Relaxed structures: SrIrBN

Films of SrIrBN with (100) faces were cut to different thicknesses. Each has the bulk's composition, and bare surfaces. Indices refer to the conventional cell of the ordered crystal (P4/nmm). The in-plane lattice was held at the bulk's, and all atoms relaxed.

SrIrBN (P4/nmm), relaxed in PBEsol:
{"group": "P4/nmm", "origin": 2, "cell": {"a": 3.749, "c": 8.003}, "sites": [["B", "2c", 0.25, 0.25, 0.161], ["Ir", "2a", 0.25, 0.75, 0], ["N", "2c", 0.25, 0.25, 0.3352], ["Sr", "2c", 0.25, 0.25, 0.6605]]}

The (100) surface of SrIrBN (P4/nmm), 5.6 Å film, relaxed in r2SCAN:
12
Lattice="3.7735 0 0 0 8.0544 0 0 0 16.7492" pbc="T T F"
Sr 1.887 2.773 6.535
N 1.887 5.375 6.546
B 1.887 6.712 6.648
Ir 0 8.013 6.593
Ir 1.887 0.041 8.375
B 0 1.286 8.375
N 0 2.72 8.375
Sr 0 5.325 8.375
B 1.887 6.712 10.102
Sr 1.887 2.773 10.215
N 1.887 5.375 10.203
Ir 0 8.013 10.156

The (100) surface of SrIrBN (P4/nmm), 5.6 Å film, relaxed in PBEsol:
12
Lattice="3.749 0 0 0 8.003 0 0 0 16.7492" pbc="T T F"
Sr 1.875 2.753 6.557
N 1.875 5.325 6.556
B 1.875 6.67 6.648
Ir 0 7.961 6.601
Ir 1.875 0.042 8.375
B 0 1.282 8.375
N 0 2.722 8.375
Sr 0 5.302 8.375
B 1.875 6.67 10.101
Ir 0 7.961 10.148
Sr 1.875 2.753 10.192
N 1.875 5.325 10.193

The (100) surface of SrIrBN (P4/nmm), 9.4 Å film, relaxed in r2SCAN:
20
Lattice="3.7735 0 0 0 8.0544 0 0 0 20.4983" pbc="T T F"
Sr 1.887 2.788 6.49
N 1.887 5.375 6.549
Ir 0 7.95 6.563
B 1.887 6.714 6.654
B 0 1.291 8.244
N 0 2.707 8.234
Ir 1.887 0.028 8.408
Sr 0 5.321 8.366
Ir 0 0.055 10.249
Sr 1.887 2.727 10.249
N 1.887 5.381 10.249
B 1.887 6.772 10.249
Ir 1.887 0.028 12.091
Sr 0 5.321 12.133
B 0 1.291 12.254
N 0 2.707 12.264
B 1.887 6.714 13.844
N 1.887 5.375 13.95
Ir 0 7.95 13.935
Sr 1.887 2.788 14.009

The (100) surface of SrIrBN (P4/nmm), 9.4 Å film, relaxed in PBEsol:
20
Lattice="3.749 0 0 0 8.003 0 0 0 20.4983" pbc="T T F"
Sr 1.875 2.757 6.527
N 1.875 5.319 6.57
Ir 0 7.894 6.575
B 1.875 6.667 6.661
N 0 2.704 8.249
B 0 1.282 8.279
Ir 1.875 0.026 8.402
Sr 0 5.294 8.377
Ir 0 0.072 10.249
Sr 1.875 2.717 10.249
N 1.875 5.35 10.249
B 1.875 6.751 10.249
Ir 1.875 0.026 12.096
Sr 0 5.294 12.122
B 0 1.282 12.22
N 0 2.704 12.249
B 1.875 6.667 13.837
N 1.875 5.319 13.928
Ir 0 7.894 13.923
Sr 1.875 2.757 13.971

The (100) surface of SrIrBN (P4/nmm), 13.1 Å film, relaxed in r2SCAN:
28
Lattice="3.7735 0 0 0 8.0544 0 0 0 24.2475" pbc="T T F"
Sr 1.887 2.779 6.471
N 1.887 5.362 6.539
Ir 0 7.94 6.567
B 1.887 6.699 6.662
B 0 1.289 8.234
N 0 2.703 8.21
Ir 1.887 0.028 8.395
Sr 0 5.313 8.358
Ir 0 0.031 10.235
Sr 1.887 2.741 10.214
N 1.887 5.381 10.25
B 1.887 6.769 10.269
Ir 1.887 0.024 12.124
B 0 1.319 12.124
N 0 2.709 12.124
Sr 0 5.324 12.124
Ir 0 0.031 14.012
Sr 1.887 2.741 14.034
N 1.887 5.381 13.998
B 1.887 6.769 13.978
Ir 1.887 0.028 15.852
Sr 0 5.313 15.89
B 0 1.289 16.013
N 0 2.703 16.037
B 1.887 6.699 17.585
N 1.887 5.362 17.708
Ir 0 7.94 17.68
Sr 1.887 2.779 17.777

The (100) surface of SrIrBN (P4/nmm), 13.1 Å film, relaxed in PBEsol:
28
Lattice="3.749 0 0 0 8.003 0 0 0 24.2475" pbc="T T F"
Sr 1.875 2.748 6.52
N 1.875 5.304 6.573
Ir 0 7.882 6.599
B 1.875 6.649 6.688
N 0 2.7 8.239
B 0 1.281 8.277
Ir 1.875 0.027 8.415
Sr 0 5.282 8.381
Ir 0 0.038 10.247
Sr 1.875 2.73 10.23
N 1.875 5.338 10.261
B 1.875 6.733 10.281
Ir 1.875 0.034 12.124
B 0 1.317 12.124
N 0 2.714 12.124
Sr 0 5.298 12.124
Ir 0 0.038 14
Sr 1.875 2.73 14.018
N 1.875 5.338 13.986
B 1.875 6.733 13.967
Ir 1.875 0.027 15.833
Sr 0 5.282 15.866
B 0 1.281 15.97
N 0 2.7 16.008
B 1.875 6.649 17.56
Ir 0 7.882 17.648
Sr 1.875 2.748 17.727
N 1.875 5.304 17.675

The (100) surface of SrIrBN (P4/nmm), 16.9 Å film, relaxed in r2SCAN:
36
Lattice="3.7735 0 0 0 8.0544 0 0 0 27.9966" pbc="T T F"
Sr 1.887 2.767 6.462
N 1.887 5.353 6.538
B 1.887 6.693 6.643
Ir 0 7.922 6.568
B 0 1.274 8.226
N 0 2.689 8.198
Sr 0 5.303 8.348
Ir 1.887 0.018 8.406
Sr 1.887 2.737 10.2
N 1.887 5.374 10.242
Ir 0 0.024 10.258
B 1.887 6.762 10.253
Ir 1.887 0.028 12.114
B 0 1.33 12.115
N 0 2.718 12.098
Sr 0 5.333 12.112
Ir 0 0.023 13.998
Sr 1.887 2.765 13.998
N 1.887 5.393 13.998
B 1.887 6.779 13.998
Ir 1.887 0.028 15.882
B 0 1.33 15.881
N 0 2.718 15.899
Sr 0 5.333 15.885
Ir 0 0.024 17.738
B 1.887 6.762 17.744
Sr 1.887 2.737 17.796
N 1.887 5.374 17.755
Ir 1.887 0.018 19.59
Sr 0 5.303 19.649
B 0 1.274 19.77
N 0 2.689 19.799
B 1.887 6.693 21.354
Ir 0 7.922 21.428
Sr 1.887 2.767 21.535
N 1.887 5.353 21.458

The (100) surface of SrIrBN (P4/nmm), 16.9 Å film, relaxed in PBEsol:
36
Lattice="3.749 0 0 0 8.003 0 0 0 27.9966" pbc="T T F"
Sr 1.875 2.734 6.523
N 1.875 5.296 6.584
Ir 0 7.862 6.607
B 1.875 6.643 6.679
N 0 2.684 8.238
B 0 1.263 8.281
Ir 1.875 0.016 8.432
Sr 0 5.27 8.383
Sr 1.875 2.723 10.229
Ir 0 0.032 10.275
N 1.875 5.332 10.265
B 1.875 6.728 10.278
Ir 1.875 0.034 12.127
B 0 1.324 12.128
N 0 2.718 12.111
Sr 0 5.305 12.124
Ir 0 0.025 13.998
Sr 1.875 2.75 13.998
N 1.875 5.348 13.998
B 1.875 6.741 13.998
Ir 1.875 0.034 15.87
B 0 1.324 15.869
N 0 2.718 15.886
Sr 0 5.305 15.873
Ir 0 0.032 17.722
N 1.875 5.332 17.732
B 1.875 6.728 17.719
Sr 1.875 2.723 17.768
Ir 1.875 0.016 19.565
Sr 0 5.27 19.613
B 0 1.263 19.715
N 0 2.684 19.759
B 1.875 6.643 21.317
N 1.875 5.296 21.412
Ir 0 7.862 21.389
Sr 1.875 2.734 21.474
